Relaxed structures: Sr2HfTiO6

Hydrostatic pressure was applied to Sr2HfTiO6. The atoms and the lattice relaxed at each pressure.

Sr2HfTiO6 (P4/mmm), at 4 GPa, relaxed in PBEsol (GPAW):
{"group": "P4/mmm", "cell": {"a": 5.614, "c": 4.004}, "sites": [["Hf", "1d", 0.5, 0.5, 0.5], ["O", "1a", 0, 0, 0], ["O", "1c", 0.5, 0.5, 0], ["O", "4k", 0.2427, 0.2427, 0.5], ["Sr", "2f", 0, 0.5, 0], ["Ti", "1b", 0, 0, 0.5]]}

Sr2HfTiO6 (P4/mmm), at 8 GPa, relaxed in PBEsol (GPAW):
{"group": "P4/mmm", "cell": {"a": 5.578, "c": 3.978}, "sites": [["Hf", "1d", 0.5, 0.5, 0.5], ["O", "1a", 0, 0, 0], ["O", "1c", 0.5, 0.5, 0], ["O", "4k", 0.2426, 0.2426, 0.5], ["Sr", "2f", 0, 0.5, 0], ["Ti", "1b", 0, 0, 0.5]]}

Sr2HfTiO6 (P4/mmm), at 12 GPa, relaxed in PBEsol (GPAW):
{"group": "P4/mmm", "cell": {"a": 5.545, "c": 3.954}, "sites": [["Hf", "1d", 0.5, 0.5, 0.5], ["O", "1a", 0, 0, 0], ["O", "1c", 0.5, 0.5, 0], ["O", "4k", 0.2425, 0.2425, 0.5], ["Sr", "2f", 0, 0.5, 0], ["Ti", "1b", 0, 0, 0.5]]}
